Computed properties of Hf3SnC4 (P-43m)

This crystal was derived from SiC (F-43m) by replacing Si by Hf, then replacing 25% of the Hf by Sn in an ordered pattern.

Method
PBE: plane-wave DFT (GPAW), gave the structure
HSE06: hybrid DFT (VASP), at the PBE geometry
PET-OMat-S: machine-learned potential, relaxed for itself

Computing times, on virtual CPUs of a shared server
Method | k-points | One run
PBE (GPAW) | 5×5×5 | 62 s on 2 CPUs
GLLB-SC (GPAW) | 5×5×5 | 63 s on 2 CPUs
HSE06 (VASP) | 3×3×3 | not given
PET-OMat-S | n/a | under 1 s on 1 CPU
One run is the wall time to compute the 8-atom cell from scratch, at fixed geometry with those k-points, plus any analysis of its bands, orbitals and charges, which differs between methods.

The formation energy's elemental references include diamond-cubic C.

Properties
Band gap (eV): PBE gives 0.59, HSE06 gives 1.50
Formation energy (eV/atom): PBE gives −0.002, PET-OMat-S gives −0.027
Volume per atom (Å³): PBE gives 16.27, PET-OMat-S gives 16.23
Bulk modulus (GPa): PBE gives 144, PET-OMat-S gives 137
Harmonic-mean electron mass (m_e): PBE gives 0.334
Harmonic-mean hole mass (m_e): PBE gives 1.00

In PBE the gap is direct in this ordered cell; the valence edge is mainly C p and Hf d; the conduction edge is mainly Hf d and Sn s.

Stability
At 0 K, PBE finds no imaginary vibration at the zone centre. Its PBE energy of mixing from HfC and SnC in the F-43m structure is +63 meV/atom.

Structure
The crystal is cubic (P-43m). Its primitive cell in JSON:
{"lattice_angstrom": [[0.0, 5.0681, 0.0], [0.0, 0.0, -5.0681], [-5.0681, 0.0, 0.0]], "species": ["C", "C", "C", "C", "Sn", "Hf", "Hf", "Hf"], "fractional": [[0.0036, 0.9964, 0.9964], [0.0036, 0.5036, 0.5036], [0.4964, 0.9964, 0.5036], [0.4964, 0.5036, 0.9964], [0.75, 0.25, 0.25], [0.75, 0.75, 0.75], [0.25, 0.25, 0.75], [0.25, 0.75, 0.25]]}